Relaxed structures: Cs2NaAuF6

In Cs2NaAuF6, one F atom in 18 (6-fold site) was replaced by O, S or Cl. All runs used one cell of 30 atoms, in which the atoms and the lattice relaxed.

Cs2NaAuF6 (I4/mmm), relaxed in r2SCAN (VASP):
{"group": "I4/mmm", "cell": {"a": 6.053, "c": 9.916}, "sites": [["Au", "2b", 0, 0, 0.5], ["Cs", "4d", 0, 0.5, 0.25], ["F", "4e", 0, 0, 0.2219], ["F", "8h", 0.228, 0.228, 0.5], ["Na", "2a", 0, 0, 0]]}

Cs2NaAuF6 (I4/mmm), relaxed in PBEsol (Quantum ESPRESSO):
{"group": "I4/mmm", "cell": {"a": 6.057, "c": 9.948}, "sites": [["Au", "2b", 0, 0, 0.5], ["Cs", "4d", 0, 0.5, 0.25], ["F", "4e", 0, 0, 0.2232], ["F", "8h", 0.2273, 0.2273, 0.5], ["Na", "2a", 0, 0, 0]]}

O substituting for F (6-fold site) in Cs2NaAuF6 (I4/mmm), 1 in 18, spin-polarized, relaxed in r2SCAN (VASP):
{"group": "Fmm2", "cell": {"a": 8.59, "b": 29.709, "c": 8.553}, "sites": [["Au", "4a", 0, 0, 0.506], ["Au", "8c", 0, 0.1666, 0.9994], ["Cs", "8b", 0.25, 0.25, 0.2496], ["Cs", "16e", 0.2469, 0.0831, 0.2498], ["F", "4a", 0, 0, 0.2744], ["F", "8c", 0, 0.0739, 0.9925], ["F", "8c", 0, 0.0925, 0.5002], ["F", "8c", 0, 0.1665, 0.2276], ["F", "8c", 0, 0.1667, 0.7713], ["F", "8c", 0, 0.2406, 0.4995], ["F", "8d", 0.2286, 0, 0.5048], ["F", "16e", 0.2273, 0.1666, 0.9995], ["Na", "4a", 0, 0, 0.0067], ["Na", "8c", 0, 0.1666, 0.5], ["O", "4a", 0, 0, 0.7259]]}

O substituting for F (6-fold site) in Cs2NaAuF6 (I4/mmm), 1 in 18, spin-polarized, relaxed in PBEsol (Quantum ESPRESSO):
{"group": "Fmm2", "cell": {"a": 8.603, "b": 29.718, "c": 8.551}, "sites": [["Au", "4a", 0, 0, 0.5099], ["Au", "8c", 0, 0.1666, 0.9989], ["Cs", "8b", 0.25, 0.25, 0.2489], ["Cs", "16e", 0.248, 0.0824, 0.2503], ["F", "4a", 0, 0, 0.2784], ["F", "8c", 0, 0.0745, 0.9905], ["F", "8c", 0, 0.0918, 0.497], ["F", "8c", 0, 0.1664, 0.2266], ["F", "8c", 0, 0.1668, 0.7712], ["F", "8c", 0, 0.2412, 0.4987], ["F", "8d", 0.2281, 0, 0.5089], ["F", "16e", 0.2265, 0.1666, 0.999], ["Na", "4a", 0, 0, 0.0063], ["Na", "8c", 0, 0.1665, 0.4993], ["O", "4a", 0, 0, 0.7284]]}

S substituting for F (6-fold site) in Cs2NaAuF6 (I4/mmm), 1 in 18, spin-polarized, relaxed in r2SCAN (VASP):
30
Lattice="0.077 6.1237 -0.0368 6.1439 0.0772 -0.0477 3.2324 3.194 -15.1231" pbc="T T T"
F 4.67 7.536 -15.067
Na 9.085 9.342 -15.108
F 3.124 3.179 -12.805
Cs 3.162 6.225 -12.57
Cs 6.241 3.078 -12.421
F 6.262 6.189 -12.257
F 7.932 4.576 -10.061
Na 6.27 6.199 -10.075
F 4.633 7.868 -10.064
F 8.012 7.934 -10.08
Au 3.172 3.123 -10.029
F 4.552 4.51 -10.045
F 6.294 6.235 -7.877
Cs 6.256 3.173 -7.607
Cs 3.225 6.196 -7.613
F 3.185 3.135 -7.307
F 4.948 4.865 -5.168
Au 6.321 6.259 -5.174
F 1.473 1.446 -5.096
F 4.861 1.511 -5.128
Na 3.176 3.133 -5.129
F 1.558 4.808 -5.132
F 3.173 3.159 -2.953
Cs 3.321 6.164 -2.79
Cs 6.204 3.263 -2.61
F 6.396 6.36 -2.194
S 1.82 1.378 -0.06
F 4.67 2.109 -0.145
Au 3.038 3.204 -0.062
F 4.194 4.856 -0.072

S substituting for F (6-fold site) in Cs2NaAuF6 (I4/mmm), 1 in 18, spin-polarized, relaxed in PBEsol (Quantum ESPRESSO):
30
Lattice="0.0394 6.0795 -0.0528 6.11 0.0391 -0.1175 3.364 3.187 -15.4647" pbc="T T T"
Au 6.267 6.282 -15.543
F 4.596 7.314 -15.352
F 7.321 8.029 -15.443
Na 9.022 3.191 -15.265
F 3.111 3.148 -12.951
Cs 3.196 6.153 -12.87
Cs 6.193 3.06 -12.757
F 6.272 6.139 -12.582
Na 6.284 6.148 -10.375
F 7.978 7.829 -10.383
Au 3.203 3.097 -10.26
F 4.578 4.483 -10.284
F 7.926 4.504 -10.322
F 4.628 7.805 -10.341
F 6.321 6.183 -8.117
Cs 6.306 3.137 -7.886
Cs 3.276 6.156 -7.869
F 3.263 3.111 -7.522
F 5.048 4.795 -5.4
Au 6.39 6.205 -5.447
F 1.584 1.488 -5.266
F 4.948 1.469 -5.334
Na 3.283 3.13 -5.328
F 1.684 4.828 -5.335
F 3.333 3.208 -3.145
Cs 3.476 6.138 -2.959
Cs 6.239 3.243 -2.702
F 6.489 6.375 -2.088
S 1.823 1.171 -0.326
F 4.609 2.115 -0.226

Cl substituting for F (6-fold site) in Cs2NaAuF6 (I4/mmm), 1 in 18, relaxed in r2SCAN (VASP):
30
Lattice="0.0946 6.1133 -0.0005 6.1303 0.0944 -0.0007 3.1141 3.1052 -15.1115" pbc="T T T"
F 4.646 7.501 -15.11
F 3.047 3.091 -12.856
Cs 3.157 6.163 -12.51
Cs 6.198 3.085 -12.36
F 6.239 6.192 -12.204
Au 3.122 3.077 -10.01
F 4.498 4.469 -10.014
F 7.87 4.547 -10.005
Na 6.234 6.172 -10.015
F 4.599 7.815 -10.003
F 7.972 7.892 -9.992
F 6.232 6.179 -7.825
Cs 6.187 3.123 -7.553
Cs 3.169 6.132 -7.561
F 3.122 3.076 -7.287
F 1.388 1.367 -5.1
F 4.76 1.444 -5.11
Na 3.125 3.07 -5.098
F 1.49 4.713 -5.111
F 4.863 4.79 -5.123
Au 6.238 6.183 -5.105
F 3.13 3.09 -2.91
Cs 3.182 6.096 -2.755
Cs 6.177 3.154 -2.604
F 6.16 6.194 -2.256
Cl 1.893 1.438 -0.002
F 4.755 2.185 -0.003
Au 3.133 3.278 -0.001
F 4.232 4.91 -0.001
Na 5.967 6.158 -0.001
